Relaxed structures: WMoRu6

A uniaxial stress strained WMoRu6 along [0001]. Positive strain is tensile. The atoms and the rest of the lattice relaxed, so that the only stress is the imposed one.

WMoRu6 (P-6m2), -2% uniaxial strain along [0001], relaxed in PBE (VASP):
{"group": "P-6m2", "cell": {"a": 5.53, "c": 4.274}, "sites": [["Mo", "1e", "2/3", "1/3", 0], ["Ru", "3j", 0.1664, 0.3327, 0], ["Ru", "3k", 0.3344, 0.1672, 0.5], ["W", "1d", "1/3", "2/3", 0.5]]}

WMoRu6 (P-6m2), -1% uniaxial strain along [0001], relaxed in PBE (VASP):
{"group": "P-6m2", "cell": {"a": 5.514, "c": 4.317}, "sites": [["Mo", "1e", "2/3", "1/3", 0], ["Ru", "3j", 0.1663, 0.3326, 0], ["Ru", "3k", 0.334, 0.167, 0.5], ["W", "1d", "1/3", "2/3", 0.5]]}

WMoRu6 (P-6m2), +1% uniaxial strain along [0001], relaxed in PBE (VASP):
{"group": "P-6m2", "cell": {"a": 5.486, "c": 4.405}, "sites": [["Mo", "1e", "2/3", "1/3", 0], ["Ru", "3j", 0.1662, 0.3324, 0], ["Ru", "3k", 0.3336, 0.1668, 0.5], ["W", "1d", "1/3", "2/3", 0.5]]}

WMoRu6 (P-6m2), +2% uniaxial strain along [0001], relaxed in PBE (VASP):
{"group": "P-6m2", "cell": {"a": 5.474, "c": 4.448}, "sites": [["Mo", "1e", "2/3", "1/3", 0], ["Ru", "3j", 0.1662, 0.3323, 0], ["Ru", "3k", 0.3334, 0.1667, 0.5], ["W", "1d", "1/3", "2/3", 0.5]]}

WMoRu6 (P-6m2), +2% uniaxial strain along [0001], other dimensions held, relaxed in PBE (VASP):
{"group": "P-6m2", "cell": {"a": 5.499, "c": 4.448}, "sites": [["Mo", "1e", "2/3", "1/3", 0], ["Ru", "3j", 0.1662, 0.3324, 0], ["Ru", "3k", 0.3336, 0.1668, 0.5], ["W", "1d", "1/3", "2/3", 0.5]]}
